Relaxed structures: Rb3Na2Br5

Hydrostatic pressure was applied to Rb3Na2Br5. The atoms and the lattice relaxed at each pressure.

Rb3Na2Br5 (I4/mmm), at 2 GPa, relaxed in PBE:
{"group": "I4/mmm", "cell": {"a": 4.589, "c": 31.895}, "sites": [["Br", "2b", 0, 0, 0.5], ["Br", "4e", 0, 0, 0.1004], ["Br", "4e", 0, 0, 0.3093], ["Na", "4e", 0, 0, 0.4028], ["Rb", "2a", 0, 0, 0], ["Rb", "4e", 0, 0, 0.2019]]}

Rb3Na2Br5 (I4/mmm), at 4 GPa, relaxed in PBE:
{"group": "I4/mmm", "cell": {"a": 4.468, "c": 31.097}, "sites": [["Br", "2b", 0, 0, 0.5], ["Br", "4e", 0, 0, 0.101], ["Br", "4e", 0, 0, 0.3109], ["Na", "4e", 0, 0, 0.4037], ["Rb", "2a", 0, 0, 0], ["Rb", "4e", 0, 0, 0.2036]]}

Rb3Na2Br5 (I4/mmm), at 6 GPa, relaxed in PBE:
{"group": "I4/mmm", "cell": {"a": 4.374, "c": 30.516}, "sites": [["Br", "2b", 0, 0, 0.5], ["Br", "4e", 0, 0, 0.1015], ["Br", "4e", 0, 0, 0.3125], ["Na", "4e", 0, 0, 0.4046], ["Rb", "2a", 0, 0, 0], ["Rb", "4e", 0, 0, 0.2052]]}

Rb3Na2Br5 (I4/mmm), at 8 GPa, relaxed in PBE:
{"group": "I4/mmm", "cell": {"a": 4.296, "c": 30.067}, "sites": [["Br", "2b", 0, 0, 0.5], ["Br", "4e", 0, 0, 0.102], ["Br", "4e", 0, 0, 0.3139], ["Na", "4e", 0, 0, 0.4055], ["Rb", "2a", 0, 0, 0], ["Rb", "4e", 0, 0, 0.2066]]}
